Y3GeS2 (C2/c)

This crystal was derived from La3GeS2 (Immm) by rearranging the S and Ge atoms into a pattern of space group C2/c, then replacing La by Y.

How was it computed?
We optimised the atoms and lattice with plane-wave r2SCAN in VASP, keeping the symmetry. For comparison we relaxed it with PBEsol (VASP) and the machine-learned potential MACE-MPA-0.

Computing times, on virtual CPUs of a shared Intel Xeon server
Method | k-points | One run
r2SCAN (VASP) | 6×6×5 | not given
r2SCAN (GPAW) | 6×6×5 | 20 min on 8 CPUs
PBEsol (VASP) | 6×6×5 | not given
MACE-MPA-0 | n/a | under 1 s on 1 CPU
One run is the wall time to compute the 12-atom cell from scratch, at fixed geometry with those k-points, plus any analysis of its bands, orbitals and charges, which differs between methods.

The formation energy's elemental references include the S8 molecule. The density of states is a broadened average over interpolated bands, and can be 20% or more from the value at the Fermi level itself.

Where are the atoms?
The crystal is monoclinic (C2/c). Its primitive cell in extended XYZ format, in Å:
12
Lattice="-1.9635 -2.8342 -6.0121 2.0429 2.8342 -5.9855 4.0056 -5.6677 0.0265" pbc="T T T"
S 4.032 -2.834 -4.006
S 0.026 -2.834 -4.011
S 4.059 -2.834 -7.991
S 2.043 0 -6.012
Ge 0.053 -2.834 -8.034
Ge 2.042 -5.668 -5.996
Y 4.01 -5.655 -0.004
Y 2.039 -2.847 -6.017
Y 2.02 -2.821 -2.001
Y 0.049 -0.013 -8.013
Y 0.027 0 -4.022
Y 2.069 -2.834 -10.007

What does the calculation predict?
Property | r2SCAN | PBEsol | MACE-MPA-0
Formation energy (eV/atom) | −1.971 | −1.801 | −1.717
Volume per atom (Å³) | 22.70 | 21.80 | 22.74
Bulk modulus (GPa) | n/a | n/a | 76
Density of states within 0.4 eV of E_F (states/eV per atom) | 0.26 | 0.27 | n/a

It has no band gap in r2SCAN, and the states at the Fermi level are mainly Y d.

What is known of its stability?
At 0 K, MACE-MPA-0 finds no imaginary vibration at the zone centre.